Computed properties of Hf2BAs (Cmcm)

This crystal was derived from Zr2BN (Cmcm) by replacing N by As, then replacing Zr by Hf.

r2SCAN: meta-GGA DFT (our DFT code), gave the structure
HSE06: hybrid DFT (our DFT code), relaxed for itself
PBEsol: plane-wave DFT (our DFT code), relaxed for itself
PET-OMAD-S: machine-learned potential, relaxed for itself

Computing times, on virtual CPUs of a shared AMD EPYC server
Method | k-points | One run
r2SCAN (our DFT code) | 11×10×10 | 87 s on 2 CPUs
r2SCAN (GPAW) | 11×10×10 | not given
PBEsol (our DFT code) | 11×10×10 | 92 s on 1 CPU
SCAN+rVV10 (VASP) | 11×10×10 | not given
r2SCAN+SOC (our DFT code) | 11×10×10 | 88 s on 6 CPUs
HSE06 (our DFT code) | 9×8×8 | 46 s on 12 CPUs
PET-OMAD-S | n/a | under 1 s on 1 CPU
One run is the wall time to compute the 8-atom cell from scratch, at fixed geometry with those k-points, plus any analysis of its bands, orbitals and charges, which differs between methods.

HSE06 tends to make a metal's bands too wide and its moments too large, so a GGA is often nearer to measurement. The density of states is a broadened average over interpolated bands, and can be 20% or more from the value at the Fermi level itself.

Orthorhombic, Cmcm (No. 63), with a = 3.640 Å, b = 20.778 Å, c = 3.447 Å
B 4c (0, 0.5284, 1/4)
As 4c (0, 0.1934, 3/4)
Hf 4c (0, 0.0591, 3/4), 4c (0, 0.6553, 1/4)

At 0 K, PBEsol finds no imaginary vibration at the zone centre.

Property | r2SCAN | HSE06 | PBEsol | PET-OMAD-S
Formation energy (eV/atom) | −0.824 | −0.829 | −0.786 | −0.790
Volume per atom (Å³) | 16.29 | 16.22 | 15.74 | 15.74
Bulk modulus (GPa) | n/a | n/a | 144 | 132
Density of states at E_F (states/eV per atom) | 0.32 | 0.26 | 0.36 | n/a
Shear modulus (GPa) | n/a | n/a | 102 | 82
Debye temperature from elasticity (K) | n/a | n/a | 387 | 349
Highest phonon at Γ (cm⁻¹) | n/a | 497 | 497 | 473

It has no band gap in r2SCAN, and the states at the Fermi level are mainly Hf d. It has none in HSE06 either.